Relaxed structures: Ag3Cu3Sn2

Hydrostatic pressure was applied to Ag3Cu3Sn2. The atoms and the lattice relaxed at each pressure.

Ag3Cu3Sn2 (R3m), unstable to distortion according to a learned potential, relaxed in r2SCAN (VASP):
{"group": "R3m", "cell": {"a": 4.536, "c": 22.278}, "sites": [["Ag", "3a", 0, 0, 0.2549], ["Ag", "3a", 0, 0, 0.7461], ["Ag", "3a", 0, 0, 0.8754], ["Cu", "3a", 0, 0, 0.1268], ["Cu", "3a", 0, 0, 0.3748], ["Cu", "3a", 0, 0, 0.6229], ["Sn", "3a", 0, 0, 0.0037], ["Sn", "3a", 0, 0, 0.4954]]}

Ag3Cu3Sn2 (R3m), unstable to distortion according to a learned potential, relaxed in PBEsol (VASP):
{"group": "R3m", "cell": {"a": 4.499, "c": 22.069}, "sites": [["Ag", "3a", 0, 0, 0.2546], ["Ag", "3a", 0, 0, 0.7462], ["Ag", "3a", 0, 0, 0.8754], ["Cu", "3a", 0, 0, 0.1269], ["Cu", "3a", 0, 0, 0.3748], ["Cu", "3a", 0, 0, 0.6228], ["Sn", "3a", 0, 0, 0.0036], ["Sn", "3a", 0, 0, 0.4956]]}

Ag3Cu3Sn2 (R3m), at 1.5 GPa, relaxed in r2SCAN (VASP):
{"group": "R3m", "cell": {"a": 4.514, "c": 22.172}, "sites": [["Ag", "3a", 0, 0, 0.1246], ["Ag", "3a", 0, 0, 0.2539], ["Ag", "3a", 0, 0, 0.7452], ["Cu", "3a", 0, 0, 0.3771], ["Cu", "3a", 0, 0, 0.6252], ["Cu", "3a", 0, 0, 0.8733], ["Sn", "3a", 0, 0, 0.5046], ["Sn", "3a", 0, 0, 0.9963]]}

Ag3Cu3Sn2 (R3m), at 1.5 GPa, relaxed in PBEsol (VASP):
{"group": "R3m", "cell": {"a": 4.479, "c": 21.973}, "sites": [["Ag", "3a", 0, 0, 0.2545], ["Ag", "3a", 0, 0, 0.7463], ["Ag", "3a", 0, 0, 0.8754], ["Cu", "3a", 0, 0, 0.1269], ["Cu", "3a", 0, 0, 0.3748], ["Cu", "3a", 0, 0, 0.6229], ["Sn", "3a", 0, 0, 0.0036], ["Sn", "3a", 0, 0, 0.4956]]}

Ag3Cu3Sn2 (R3m), at 3 GPa, relaxed in r2SCAN (VASP):
{"group": "R3m", "cell": {"a": 4.495, "c": 22.077}, "sites": [["Ag", "3a", 0, 0, 0.2548], ["Ag", "3a", 0, 0, 0.7461], ["Ag", "3a", 0, 0, 0.8754], ["Cu", "3a", 0, 0, 0.1268], ["Cu", "3a", 0, 0, 0.3749], ["Cu", "3a", 0, 0, 0.623], ["Sn", "3a", 0, 0, 0.0037], ["Sn", "3a", 0, 0, 0.4955]]}

Ag3Cu3Sn2 (R3m), at 3 GPa, relaxed in PBEsol (VASP):
{"group": "R3m", "cell": {"a": 4.461, "c": 21.885}, "sites": [["Ag", "3a", 0, 0, 0.2545], ["Ag", "3a", 0, 0, 0.7463], ["Ag", "3a", 0, 0, 0.8753], ["Cu", "3a", 0, 0, 0.1269], ["Cu", "3a", 0, 0, 0.3748], ["Cu", "3a", 0, 0, 0.6229], ["Sn", "3a", 0, 0, 0.0036], ["Sn", "3a", 0, 0, 0.4957]]}

Ag3Cu3Sn2 (R3m), at 4.5 GPa, relaxed in r2SCAN (VASP):
{"group": "R3m", "cell": {"a": 4.477, "c": 21.981}, "sites": [["Ag", "3a", 0, 0, 0.1247], ["Ag", "3a", 0, 0, 0.2539], ["Ag", "3a", 0, 0, 0.7453], ["Cu", "3a", 0, 0, 0.3771], ["Cu", "3a", 0, 0, 0.6251], ["Cu", "3a", 0, 0, 0.8732], ["Sn", "3a", 0, 0, 0.5045], ["Sn", "3a", 0, 0, 0.9963]]}

Ag3Cu3Sn2 (R3m), at 4.5 GPa, relaxed in PBEsol (VASP):
{"group": "R3m", "cell": {"a": 4.444, "c": 21.801}, "sites": [["Ag", "3a", 0, 0, 0.2544], ["Ag", "3a", 0, 0, 0.7463], ["Ag", "3a", 0, 0, 0.8753], ["Cu", "3a", 0, 0, 0.1268], ["Cu", "3a", 0, 0, 0.3748], ["Cu", "3a", 0, 0, 0.623], ["Sn", "3a", 0, 0, 0.0036], ["Sn", "3a", 0, 0, 0.4957]]}

Ag3Cu3Sn2 (R3m), at 6 GPa, relaxed in r2SCAN (VASP):
{"group": "R3m", "cell": {"a": 4.46, "c": 21.898}, "sites": [["Ag", "3a", 0, 0, 0.2547], ["Ag", "3a", 0, 0, 0.7462], ["Ag", "3a", 0, 0, 0.8753], ["Cu", "3a", 0, 0, 0.1268], ["Cu", "3a", 0, 0, 0.3749], ["Cu", "3a", 0, 0, 0.623], ["Sn", "3a", 0, 0, 0.0036], ["Sn", "3a", 0, 0, 0.4955]]}

Ag3Cu3Sn2 (R3m), at 6 GPa, relaxed in PBEsol (VASP):
{"group": "R3m", "cell": {"a": 4.428, "c": 21.722}, "sites": [["Ag", "3a", 0, 0, 0.1247], ["Ag", "3a", 0, 0, 0.2537], ["Ag", "3a", 0, 0, 0.7456], ["Cu", "3a", 0, 0, 0.377], ["Cu", "3a", 0, 0, 0.6252], ["Cu", "3a", 0, 0, 0.8732], ["Sn", "3a", 0, 0, 0.5043], ["Sn", "3a", 0, 0, 0.9964]]}
